Relaxed structures: CuNiAl12

In CuNiAl12, every Ni atom was replaced by Co, Ru, Rh or Pt. Each began in the structure of CuNiAl12, and the atoms and the lattice relaxed within its symmetry.

CoCuAl12 (R-3), relaxed in PBEsol (GPAW):
{"group": "R-3", "cell": {"a": 7.313, "c": 13.613}, "sites": [["Al", "18f", 0.0551, 0.8108, 0.1679], ["Al", "18f", 0.0582, 0.8211, 0.6618], ["Co", "3b", 0, 0, 0.5], ["Cu", "3a", 0, 0, 0]]}

CuRuAl12 (R-3), relaxed in PBEsol (GPAW):
{"group": "R-3", "cell": {"a": 7.295, "c": 13.892}, "sites": [["Al", "18f", 0.0533, 0.8113, 0.17], ["Al", "18f", 0.0627, 0.8234, 0.6614], ["Cu", "3a", 0, 0, 0], ["Ru", "3b", 0, 0, 0.5]]}

CuRhAl12 (R-3), relaxed in PBEsol (GPAW):
{"group": "R-3", "cell": {"a": 7.355, "c": 13.721}, "sites": [["Al", "18f", 0.053, 0.8115, 0.1682], ["Al", "18f", 0.0601, 0.8205, 0.6633], ["Cu", "3a", 0, 0, 0], ["Rh", "3b", 0, 0, 0.5]]}

CuPtAl12 (R-3), relaxed in PBEsol (GPAW):
{"group": "R-3", "cell": {"a": 7.394, "c": 13.715}, "sites": [["Al", "18f", 0.0515, 0.8126, 0.1673], ["Al", "18f", 0.0586, 0.8172, 0.6651], ["Cu", "3a", 0, 0, 0], ["Pt", "3b", 0, 0, 0.5]]}
